Relaxed structures: In2Al4P3As3

In In2Al4P3As3, every P atom was replaced by N or Sb. Each began in the structure of In2Al4P3As3, and the atoms and the lattice relaxed within its symmetry.

In2Al4P3As3 (P3m1), relaxed in N12 (VASP):
{"group": "P3m1", "cell": {"a": 3.994, "c": 19.696}, "sites": [["Al", "1b", "1/3", "2/3", 0.0026], ["Al", "1b", "1/3", "2/3", 0.6623], ["Al", "1c", "2/3", "1/3", 0.1678], ["Al", "1c", "2/3", "1/3", 0.5078], ["As", "1b", "1/3", "2/3", 0.1266], ["As", "1b", "1/3", "2/3", 0.4666], ["As", "1c", "2/3", "1/3", 0.9616], ["In", "1b", "1/3", "2/3", 0.3337], ["In", "1c", "2/3", "1/3", 0.8285], ["P", "1b", "1/3", "2/3", 0.7811], ["P", "1c", "2/3", "1/3", 0.2864], ["P", "1c", "2/3", "1/3", 0.627]]}

In2Al4P3As3 (P3m1), relaxed in r2SCAN+D3(BJ) (VASP):
{"group": "P3m1", "cell": {"a": 4.014, "c": 19.825}, "sites": [["Al", "1b", "1/3", "2/3", 0.0025], ["Al", "1b", "1/3", "2/3", 0.663], ["Al", "1c", "2/3", "1/3", 0.1673], ["Al", "1c", "2/3", "1/3", 0.5071], ["As", "1b", "1/3", "2/3", 0.1263], ["As", "1b", "1/3", "2/3", 0.4662], ["As", "1c", "2/3", "1/3", 0.9619], ["In", "1b", "1/3", "2/3", 0.3338], ["In", "1c", "2/3", "1/3", 0.8295], ["P", "1b", "1/3", "2/3", 0.7818], ["P", "1c", "2/3", "1/3", 0.2861], ["P", "1c", "2/3", "1/3", 0.6267]]}

In2Al4P3As3 (P3m1), relaxed in HSE06 (VASP):
{"group": "P3m1", "cell": {"a": 4.032, "c": 19.884}, "sites": [["Al", "1b", "1/3", "2/3", 0.0024], ["Al", "1b", "1/3", "2/3", 0.663], ["Al", "1c", "2/3", "1/3", 0.1675], ["Al", "1c", "2/3", "1/3", 0.507], ["As", "1b", "1/3", "2/3", 0.1264], ["As", "1b", "1/3", "2/3", 0.4661], ["As", "1c", "2/3", "1/3", 0.9617], ["In", "1b", "1/3", "2/3", 0.3336], ["In", "1c", "2/3", "1/3", 0.8292], ["P", "1b", "1/3", "2/3", 0.782], ["P", "1c", "2/3", "1/3", 0.2864], ["P", "1c", "2/3", "1/3", 0.6267]]}

In2Al4P3As3 (P3m1), relaxed in HSEsol (VASP):
{"group": "P3m1", "cell": {"a": 4.008, "c": 19.75}, "sites": [["Al", "1b", "1/3", "2/3", 0.0022], ["Al", "1b", "1/3", "2/3", 0.663], ["Al", "1c", "2/3", "1/3", 0.1674], ["Al", "1c", "2/3", "1/3", 0.5068], ["As", "1b", "1/3", "2/3", 0.1263], ["As", "1b", "1/3", "2/3", 0.4658], ["As", "1c", "2/3", "1/3", 0.9616], ["In", "1b", "1/3", "2/3", 0.3336], ["In", "1c", "2/3", "1/3", 0.8293], ["P", "1b", "1/3", "2/3", 0.7824], ["P", "1c", "2/3", "1/3", 0.2867], ["P", "1c", "2/3", "1/3", 0.6268]]}

In2Al4N3As3 (P3m1), unstable to distortion according to a learned potential, relaxed in r2SCAN (our DFT code):
{"group": "P3m1", "cell": {"a": 3.714, "c": 17.973}, "sites": [["Al", "1b", "1/3", "2/3", 0.6602], ["Al", "1b", "1/3", "2/3", 0.9978], ["Al", "1c", "2/3", "1/3", 0.1898], ["Al", "1c", "2/3", "1/3", 0.5315], ["As", "1b", "1/3", "2/3", 0.1334], ["As", "1b", "1/3", "2/3", 0.4762], ["As", "1c", "2/3", "1/3", 0.9434], ["In", "1b", "1/3", "2/3", 0.3303], ["In", "1c", "2/3", "1/3", 0.7966], ["N", "1b", "1/3", "2/3", 0.7629], ["N", "1c", "2/3", "1/3", 0.2941], ["N", "1c", "2/3", "1/3", 0.6359]]}

In2Al4N3As3 (P3m1), unstable to distortion according to a learned potential, relaxed in PBEsol (our DFT code):
{"group": "P3m1", "cell": {"a": 3.699, "c": 18.033}, "sites": [["Al", "1b", "1/3", "2/3", 0.6596], ["Al", "1b", "1/3", "2/3", 0.9979], ["Al", "1c", "2/3", "1/3", 0.1909], ["Al", "1c", "2/3", "1/3", 0.5323], ["As", "1b", "1/3", "2/3", 0.1329], ["As", "1b", "1/3", "2/3", 0.4759], ["As", "1c", "2/3", "1/3", 0.942], ["In", "1b", "1/3", "2/3", 0.3306], ["In", "1c", "2/3", "1/3", 0.7957], ["N", "1b", "1/3", "2/3", 0.7627], ["N", "1c", "2/3", "1/3", 0.2949], ["N", "1c", "2/3", "1/3", 0.6366]]}

In2Al4N3As3 (P3m1), unstable to distortion according to a learned potential, relaxed in LDA (VASP):
{"group": "P3m1", "cell": {"a": 3.672, "c": 17.932}, "sites": [["Al", "1b", "1/3", "2/3", 0.6597], ["Al", "1b", "1/3", "2/3", 0.9979], ["Al", "1c", "2/3", "1/3", 0.1911], ["Al", "1c", "2/3", "1/3", 0.5321], ["As", "1b", "1/3", "2/3", 0.1328], ["As", "1b", "1/3", "2/3", 0.4757], ["As", "1c", "2/3", "1/3", 0.9416], ["In", "1b", "1/3", "2/3", 0.331], ["In", "1c", "2/3", "1/3", 0.7957], ["N", "1b", "1/3", "2/3", 0.7629], ["N", "1c", "2/3", "1/3", 0.2951], ["N", "1c", "2/3", "1/3", 0.6365]]}

In2Al4N3As3 (P3m1), unstable to distortion according to a learned potential, relaxed in N12 (VASP):
{"group": "P3m1", "cell": {"a": 3.679, "c": 17.865}, "sites": [["Al", "1b", "1/3", "2/3", 0.6592], ["Al", "1b", "1/3", "2/3", 0.9979], ["Al", "1c", "2/3", "1/3", 0.1902], ["Al", "1c", "2/3", "1/3", 0.5335], ["As", "1b", "1/3", "2/3", 0.1329], ["As", "1b", "1/3", "2/3", 0.4769], ["As", "1c", "2/3", "1/3", 0.9426], ["In", "1b", "1/3", "2/3", 0.3301], ["In", "1c", "2/3", "1/3", 0.7953], ["N", "1b", "1/3", "2/3", 0.762], ["N", "1c", "2/3", "1/3", 0.294], ["N", "1c", "2/3", "1/3", 0.6372]]}

In2Al4N3As3 (P3m1), unstable to distortion according to a learned potential, relaxed in r2SCAN+D3(BJ) (VASP):
{"group": "P3m1", "cell": {"a": 3.697, "c": 17.918}, "sites": [["Al", "1b", "1/3", "2/3", 0.6601], ["Al", "1b", "1/3", "2/3", 0.998], ["Al", "1c", "2/3", "1/3", 0.1896], ["Al", "1c", "2/3", "1/3", 0.5315], ["As", "1b", "1/3", "2/3", 0.1332], ["As", "1b", "1/3", "2/3", 0.476], ["As", "1c", "2/3", "1/3", 0.9435], ["In", "1b", "1/3", "2/3", 0.3303], ["In", "1c", "2/3", "1/3", 0.7971], ["N", "1b", "1/3", "2/3", 0.7631], ["N", "1c", "2/3", "1/3", 0.2939], ["N", "1c", "2/3", "1/3", 0.6359]]}

In2Al4N3As3 (P3m1), unstable to distortion according to a learned potential, relaxed in HSE06 (VASP):
{"group": "P3m1", "cell": {"a": 3.706, "c": 17.966}, "sites": [["Al", "1b", "1/3", "2/3", 0.6604], ["Al", "1b", "1/3", "2/3", 0.9979], ["Al", "1c", "2/3", "1/3", 0.1899], ["Al", "1c", "2/3", "1/3", 0.5315], ["As", "1b", "1/3", "2/3", 0.1335], ["As", "1b", "1/3", "2/3", 0.4757], ["As", "1c", "2/3", "1/3", 0.9433], ["In", "1b", "1/3", "2/3", 0.33], ["In", "1c", "2/3", "1/3", 0.7968], ["N", "1b", "1/3", "2/3", 0.7631], ["N", "1c", "2/3", "1/3", 0.2942], ["N", "1c", "2/3", "1/3", 0.6357]]}

In2Al4Sb3As3 (P3m1), relaxed in N12 (VASP):
{"group": "P3m1", "cell": {"a": 4.23, "c": 21.053}, "sites": [["Al", "1b", "1/3", "2/3", 0.0057], ["Al", "1b", "1/3", "2/3", 0.6652], ["Al", "1c", "2/3", "1/3", 0.1549], ["Al", "1c", "2/3", "1/3", 0.4942], ["As", "1b", "1/3", "2/3", 0.1223], ["As", "1b", "1/3", "2/3", 0.4616], ["As", "1c", "2/3", "1/3", 0.9723], ["In", "1b", "1/3", "2/3", 0.3368], ["In", "1c", "2/3", "1/3", 0.8476], ["Sb", "1b", "1/3", "2/3", 0.7904], ["Sb", "1c", "2/3", "1/3", 0.2803], ["Sb", "1c", "2/3", "1/3", 0.6207]]}

In2Al4Sb3As3 (P3m1), relaxed in r2SCAN+D3(BJ) (VASP):
{"group": "P3m1", "cell": {"a": 4.239, "c": 21.152}, "sites": [["Al", "1b", "1/3", "2/3", 0.005], ["Al", "1b", "1/3", "2/3", 0.6658], ["Al", "1c", "2/3", "1/3", 0.1554], ["Al", "1c", "2/3", "1/3", 0.4945], ["As", "1b", "1/3", "2/3", 0.1218], ["As", "1b", "1/3", "2/3", 0.4615], ["As", "1c", "2/3", "1/3", 0.9714], ["In", "1b", "1/3", "2/3", 0.337], ["In", "1c", "2/3", "1/3", 0.8471], ["Sb", "1b", "1/3", "2/3", 0.7908], ["Sb", "1c", "2/3", "1/3", 0.2807], ["Sb", "1c", "2/3", "1/3", 0.6209]]}

In2Al4Sb3As3 (P3m1), relaxed in HSE06 (VASP):
{"group": "P3m1", "cell": {"a": 4.257, "c": 21.199}, "sites": [["Al", "1b", "1/3", "2/3", 0.005], ["Al", "1b", "1/3", "2/3", 0.6657], ["Al", "1c", "2/3", "1/3", 0.1557], ["Al", "1c", "2/3", "1/3", 0.4948], ["As", "1b", "1/3", "2/3", 0.1218], ["As", "1b", "1/3", "2/3", 0.4614], ["As", "1c", "2/3", "1/3", 0.971], ["In", "1b", "1/3", "2/3", 0.3368], ["In", "1c", "2/3", "1/3", 0.8465], ["Sb", "1b", "1/3", "2/3", 0.7909], ["Sb", "1c", "2/3", "1/3", 0.2811], ["Sb", "1c", "2/3", "1/3", 0.6212]]}

In2Al4Sb3As3 (P3m1), relaxed in HSEsol (VASP):
{"group": "P3m1", "cell": {"a": 4.228, "c": 21.028}, "sites": [["Al", "1b", "1/3", "2/3", 0.0047], ["Al", "1b", "1/3", "2/3", 0.6659], ["Al", "1c", "2/3", "1/3", 0.1557], ["Al", "1c", "2/3", "1/3", 0.4945], ["As", "1b", "1/3", "2/3", 0.1219], ["As", "1b", "1/3", "2/3", 0.4612], ["As", "1c", "2/3", "1/3", 0.971], ["In", "1b", "1/3", "2/3", 0.3368], ["In", "1c", "2/3", "1/3", 0.8466], ["Sb", "1b", "1/3", "2/3", 0.7913], ["Sb", "1c", "2/3", "1/3", 0.2814], ["Sb", "1c", "2/3", "1/3", 0.6211]]}
